Orthorhombic NiIn2 from first principles

The starting structure is a calculated one from the Alexandria database (agm002168280).

r2SCAN: meta-GGA DFT (our DFT code), gave the structure
HSE06: hybrid DFT (our DFT code), at the r2SCAN geometry
PBEsol: plane-wave DFT (our DFT code), relaxed for itself
PET-OMat-S: machine-learned potential, relaxed for itself

Computing times, on virtual CPUs of a shared AMD EPYC server
Method | k-points | One run
r2SCAN (our DFT code) | 6×6×6 | 1.9 min on 1 CPU
r2SCAN (VASP) | 6×6×6 | not given
PBEsol (our DFT code) | 6×6×6 | 83 s on 1 CPU
r2SCAN+rVV10 (our DFT code) | 6×6×6 | 81 s on 1 CPU
HSE06 (our DFT code) | 6×6×6 | 1.9 min on 12 CPUs
HSE12 (our DFT code) | 6×6×6 | 2.6 min on 12 CPUs
PET-OMat-S | n/a | under 1 s on 1 CPU
One run is the wall time to compute the 12-atom cell from scratch, at fixed geometry with those k-points, plus any analysis of its bands, orbitals and charges, which differs between methods.

The properties listed below are for a state with no moment on Ni. HSE06 tends to make a metal's bands too wide and its moments too large, so a GGA is often nearer to measurement. The density of states is a broadened average over interpolated bands, and can be 20% or more from the value at the Fermi level itself.

Orthorhombic, Fddd (No. 70, origin choice 1), with a = 5.284 Å, b = 9.499 Å, c = 17.480 Å
Ni 16g (0, 0, 0.3720)
In 16f (0, 0.341, 0), 16g (0, 0, 0.0865)

Formation energy (eV/atom): r2SCAN gives −0.157, PBEsol gives −0.167, PET-OMat-S gives −0.135
Volume per atom (Å³): r2SCAN gives 18.28, PBEsol gives 17.94, PET-OMat-S gives 18.82
Bulk modulus (GPa): PBEsol gives 98, PET-OMat-S gives 78
Density of states within 0.4 eV of E_F (states/eV per atom): r2SCAN gives 0.43, HSE06 gives 0.34, PBEsol gives 0.45
Highest phonon at Γ (cm⁻¹): PBEsol gives 219, PET-OMat-S gives 200

It has no band gap in r2SCAN, and the states at the Fermi level are mainly In p and Ni d. It has none in HSE06 or HSE12 either.

At 0 K, PBEsol finds no imaginary vibration at the zone centre.